Trigonal TaNb4C5 from first principles

TaNb4C5 was derived from TaNb4N5 (R-3m; itself made from NbN by substitution) by replacing N by C.

PBE: plane-wave DFT, gave the structure
PET-OMAD-S: machine-learned potential, relaxed for itself

Computing times, on virtual CPUs of a shared Intel Xeon (Granite Rapids) server
Method | k-points | One run
PBE | 11×11×11 | 2.1 min on 1 CPU
r2SCAN | 11×11×11 | 2.4 min on 1 CPU
PET-OMAD-S | n/a | under 1 s on 1 CPU
One run is the wall time to compute the 10-atom cell from scratch, at fixed geometry with those k-points, plus any analysis of its bands, orbitals and charges, which differs between methods.

The density of states is a broadened average over interpolated bands, and can be 20% or more from the value at the Fermi level itself. The formation energy's elemental references include diamond-cubic C.

Trigonal, R-3m (No. 166, hexagonal axes), with a = 3.170 Å, c = 38.843 Å
C 6c (0, 0, 0.1000), 3b (0, 0, 1/2), 6c (0, 0, 0.3005)
Nb 6c (0, 0, 0.2001), 6c (0, 0, 0.4001)
Ta 3a (0, 0, 0)

At 0 K, PET-OMAD-S finds no imaginary vibration in a supercell of 40 atoms.

Method | Formation energy (eV/atom) | Volume per atom (Å³) | Bulk modulus (GPa) | Density of states at E_F (states/eV per atom)
PBE | −0.625 | 11.27 | n/a | 0.39
PET-OMAD-S | −0.641 | 11.01 | 275 | n/a

It has no band gap in PBE, and the states at the Fermi level are mainly Nb d.